Relaxed structures: Y5Si3

In Y5Si3, one Si atom in 12 was replaced by Ge or In. All runs used one cell of 32 atoms, in which the atoms and the lattice relaxed.

Ge substituting for Si in Y5Si3 (P63/mcm), 1 in 12, relaxed in PBEsol (GPAW):
{"group": "Amm2", "cell": {"a": 12.572, "b": 14.509, "c": 8.375}, "sites": [["Ge", "2b", 0.5, 0, 0.3945], ["Si", "2a", 0, 0, 0.3945], ["Si", "4c", 0.2499, 0, 0.6053], ["Si", "4d", 0, 0.1973, 0.8027], ["Si", "4e", 0.5, 0.1974, 0.8024], ["Si", "8f", 0.2498, 0.1973, 0.1974], ["Y", "2a", 0, 0, 0.7564], ["Y", "2b", 0.5, 0, 0.7574], ["Y", "4c", 0.2491, 0, 0.2433], ["Y", "4d", 0, 0.1219, 0.1218], ["Y", "4e", 0.5, 0.1221, 0.1211], ["Y", "8f", 0.1249, 0.1665, 0.5], ["Y", "8f", 0.2497, 0.1217, 0.8781], ["Y", "8f", 0.3745, 0.1675, 0.5004]]}

In substituting for Si in Y5Si3 (P63/mcm), 1 in 12, relaxed in PBEsol (GPAW):
{"group": "Amm2", "cell": {"a": 12.631, "b": 14.585, "c": 8.401}, "sites": [["In", "2b", 0.5, 0, 0.4], ["Si", "2a", 0, 0, 0.3939], ["Si", "4c", 0.2532, 0, 0.6041], ["Si", "4d", 0, 0.1971, 0.8031], ["Si", "4e", 0.5, 0.1978, 0.8006], ["Si", "8f", 0.2467, 0.1969, 0.1973], ["Y", "2a", 0, 0, 0.7572], ["Y", "2b", 0.5, 0, 0.7646], ["Y", "4c", 0.2475, 0, 0.2428], ["Y", "4d", 0, 0.1225, 0.122], ["Y", "4e", 0.5, 0.124, 0.1172], ["Y", "8f", 0.1241, 0.1649, 0.5002], ["Y", "8f", 0.247, 0.1217, 0.8772], ["Y", "8f", 0.3728, 0.1726, 0.5015]]}
